Relaxed structures: ScInAl2N4

Biaxial strain was applied to ScInAl2N4 in the (10-10) plane. Positive strain is tensile. Indices refer to the conventional cell of the ordered crystal (P3m1). The atoms and the rest of the lattice relaxed, so that the only stress is the imposed one.

ScInAl2N4 (P3m1), -1% biaxial strain in the (10-10) plane, relaxed in PBEsol:
{"group": "Cm", "cell": {"a": 5.78, "b": 3.275, "c": 10.526, "beta": 90.0}, "sites": [["Al", "2a", 0.1669, 0.5, 0.5157], ["Al", "2a", 0.4998, 0.5, 0.7416], ["In", "2a", 0.4985, 0.5, 0.2599], ["N", "2a", 0.1682, 0.5, 0.6945], ["N", "2a", 0.1684, 0.5, 0.18], ["N", "2a", 0.4985, 0.5, 0.9185], ["N", "2a", 0.4986, 0.5, 0.4682], ["Sc", "2a", 0.1678, 0.5, 0.9815]]}

ScInAl2N4 (P3m1), -2% biaxial strain in the (10-10) plane, relaxed in PBEsol:
{"group": "Cm", "cell": {"a": 5.832, "b": 3.242, "c": 10.42, "beta": 90.0}, "sites": [["Al", "2a", 0.1672, 0.5, 0.5154], ["Al", "2a", 0.4996, 0.5, 0.7411], ["In", "2a", 0.4969, 0.5, 0.2593], ["N", "2a", 0.1697, 0.5, 0.6953], ["N", "2a", 0.17, 0.5, 0.1803], ["N", "2a", 0.4971, 0.5, 0.919], ["N", "2a", 0.4973, 0.5, 0.4689], ["Sc", "2a", 0.169, 0.5, 0.9806]]}

ScInAl2N4 (P3m1), -3% biaxial strain in the (10-10) plane, relaxed in PBEsol:
{"group": "Cm", "cell": {"a": 5.886, "b": 3.209, "c": 10.314, "beta": 90.01}, "sites": [["Al", "2a", 0.1677, 0.5, 0.4848], ["Al", "2a", 0.4992, 0.5, 0.2596], ["In", "2a", 0.4952, 0.5, 0.7414], ["N", "2a", 0.1713, 0.5, 0.3038], ["N", "2a", 0.1716, 0.5, 0.8193], ["N", "2a", 0.4956, 0.5, 0.0804], ["N", "2a", 0.4961, 0.5, 0.5303], ["Sc", "2a", 0.17, 0.5, 0.0205]]}

ScInAl2N4 (P3m1), -3% biaxial strain in the (10-10) plane, other dimensions held, relaxed in PBEsol:
{"group": "Cm", "cell": {"a": 5.729, "b": 3.209, "c": 10.314, "beta": 90.0}, "sites": [["Al", "2a", 0.1675, 0.5, 0.5153], ["Al", "2a", 0.4995, 0.5, 0.7405], ["In", "2a", 0.4971, 0.5, 0.2603], ["N", "2a", 0.1692, 0.5, 0.1801], ["N", "2a", 0.1695, 0.5, 0.6953], ["N", "2a", 0.4975, 0.5, 0.9185], ["N", "2a", 0.4977, 0.5, 0.4693], ["Sc", "2a", 0.1686, 0.5, 0.9808]]}
